Relaxed structures: NaAgTe

In NaAgTe, every Na atom was replaced by K, Rb or Cs. Each began in the structure of NaAgTe, and the atoms and the lattice relaxed within its symmetry.

NaAgTe (P4/nmm), relaxed in HSE06 (VASP):
{"group": "P4/nmm", "origin": 2, "cell": {"a": 4.551, "c": 7.486}, "sites": [["Ag", "2a", 0.25, 0.75, 0], ["Na", "2c", 0.25, 0.25, 0.6698], ["Te", "2c", 0.25, 0.25, 0.2442]]}

NaAgTe (P4/nmm), relaxed in r2SCAN (VASP):
{"group": "P4/nmm", "origin": 2, "cell": {"a": 4.52, "c": 7.502}, "sites": [["Ag", "2a", 0.25, 0.75, 0], ["Na", "2c", 0.25, 0.25, 0.6716], ["Te", "2c", 0.25, 0.25, 0.2469]]}

NaAgTe (P4/nmm), relaxed in BEEF-vdW (VASP):
{"group": "P4/nmm", "origin": 2, "cell": {"a": 4.599, "c": 7.569}, "sites": [["Ag", "2a", 0.25, 0.75, 0], ["Na", "2c", 0.25, 0.25, 0.6714], ["Te", "2c", 0.25, 0.25, 0.2503]]}

NaAgTe (P4/nmm), relaxed in TPSSh (VASP):
{"group": "P4/nmm", "origin": 2, "cell": {"a": 4.511, "c": 7.546}, "sites": [["Ag", "2a", 0.25, 0.75, 0], ["Na", "2c", 0.25, 0.25, 0.6736], ["Te", "2c", 0.25, 0.25, 0.246]]}

NaAgTe (P4/nmm), relaxed in LDA (SIESTA):
{"group": "P4/nmm", "origin": 2, "cell": {"a": 4.423, "c": 7.263}, "sites": [["Ag", "2a", 0.25, 0.75, 0], ["Na", "2c", 0.25, 0.25, 0.6795], ["Te", "2c", 0.25, 0.25, 0.2517]]}

KAgTe (P4/nmm), relaxed in HSE06 (VASP):
{"group": "P4/nmm", "origin": 2, "cell": {"a": 4.828, "c": 7.975}, "sites": [["Ag", "2a", 0.25, 0.75, 0], ["K", "2c", 0.25, 0.25, 0.6695], ["Te", "2c", 0.25, 0.25, 0.2113]]}

KAgTe (P4/nmm), relaxed in r2SCAN (VASP):
{"group": "P4/nmm", "origin": 2, "cell": {"a": 4.809, "c": 7.938}, "sites": [["Ag", "2a", 0.25, 0.75, 0], ["K", "2c", 0.25, 0.25, 0.6711], ["Te", "2c", 0.25, 0.25, 0.2131]]}

KAgTe (P4/nmm), relaxed in BEEF-vdW (VASP):
{"group": "P4/nmm", "origin": 2, "cell": {"a": 4.916, "c": 8.051}, "sites": [["Ag", "2a", 0.25, 0.75, 0], ["K", "2c", 0.25, 0.25, 0.6704], ["Te", "2c", 0.25, 0.25, 0.2149]]}

KAgTe (P4/nmm), relaxed in TPSSh (VASP):
{"group": "P4/nmm", "origin": 2, "cell": {"a": 4.807, "c": 8.018}, "sites": [["Ag", "2a", 0.25, 0.75, 0], ["K", "2c", 0.25, 0.25, 0.6726], ["Te", "2c", 0.25, 0.25, 0.211]]}

KAgTe (P4/nmm), relaxed in LDA (SIESTA):
{"group": "P4/nmm", "origin": 2, "cell": {"a": 4.652, "c": 7.703}, "sites": [["Ag", "2a", 0.25, 0.75, 0], ["K", "2c", 0.25, 0.25, 0.6715], ["Te", "2c", 0.25, 0.25, 0.2184]]}

RbAgTe (P4/nmm), relaxed in PBEsol (VASP):
{"group": "P4/nmm", "origin": 2, "cell": {"a": 4.827, "c": 8.108}, "sites": [["Ag", "2a", 0.25, 0.75, 0], ["Rb", "2c", 0.25, 0.25, 0.6683], ["Te", "2c", 0.25, 0.25, 0.197]]}

RbAgTe (P4/nmm), relaxed in r2SCAN (VASP):
{"group": "P4/nmm", "origin": 2, "cell": {"a": 4.936, "c": 8.151}, "sites": [["Ag", "2a", 0.25, 0.75, 0], ["Rb", "2c", 0.25, 0.25, 0.67], ["Te", "2c", 0.25, 0.25, 0.1983]]}

RbAgTe (P4/nmm), relaxed in BEEF-vdW (VASP):
{"group": "P4/nmm", "origin": 2, "cell": {"a": 5.044, "c": 8.283}, "sites": [["Ag", "2a", 0.25, 0.75, 0], ["Rb", "2c", 0.25, 0.25, 0.669], ["Te", "2c", 0.25, 0.25, 0.2003]]}

RbAgTe (P4/nmm), relaxed in TPSSh (VASP):
{"group": "P4/nmm", "origin": 2, "cell": {"a": 4.931, "c": 8.229}, "sites": [["Ag", "2a", 0.25, 0.75, 0], ["Rb", "2c", 0.25, 0.25, 0.673], ["Te", "2c", 0.25, 0.25, 0.1968]]}

RbAgTe (P4/nmm), relaxed in LDA (SIESTA):
{"group": "P4/nmm", "origin": 2, "cell": {"a": 4.762, "c": 7.934}, "sites": [["Ag", "2a", 0.25, 0.75, 0], ["Rb", "2c", 0.25, 0.25, 0.6685], ["Te", "2c", 0.25, 0.25, 0.2032]]}

CsAgTe (P4/nmm), relaxed in PBEsol (VASP):
{"group": "P4/nmm", "origin": 2, "cell": {"a": 4.912, "c": 8.428}, "sites": [["Ag", "2a", 0.25, 0.75, 0], ["Cs", "2c", 0.25, 0.25, 0.6649], ["Te", "2c", 0.25, 0.25, 0.1819]]}

CsAgTe (P4/nmm), relaxed in r2SCAN (VASP):
{"group": "P4/nmm", "origin": 2, "cell": {"a": 5.046, "c": 8.488}, "sites": [["Ag", "2a", 0.25, 0.75, 0], ["Cs", "2c", 0.25, 0.25, 0.6661], ["Te", "2c", 0.25, 0.25, 0.1814]]}

CsAgTe (P4/nmm), relaxed in BEEF-vdW (VASP):
{"group": "P4/nmm", "origin": 2, "cell": {"a": 5.148, "c": 8.624}, "sites": [["Ag", "2a", 0.25, 0.75, 0], ["Cs", "2c", 0.25, 0.25, 0.6675], ["Te", "2c", 0.25, 0.25, 0.1842]]}

CsAgTe (P4/nmm), relaxed in TPSSh (VASP):
{"group": "P4/nmm", "origin": 2, "cell": {"a": 5.04, "c": 8.57}, "sites": [["Ag", "2a", 0.25, 0.75, 0], ["Cs", "2c", 0.25, 0.25, 0.6732], ["Te", "2c", 0.25, 0.25, 0.1801]]}

CsAgTe (P4/nmm), relaxed in LDA (SIESTA):
{"group": "P4/nmm", "origin": 2, "cell": {"a": 4.85, "c": 8.234}, "sites": [["Ag", "2a", 0.25, 0.75, 0], ["Cs", "2c", 0.25, 0.25, 0.6645], ["Te", "2c", 0.25, 0.25, 0.1874]]}
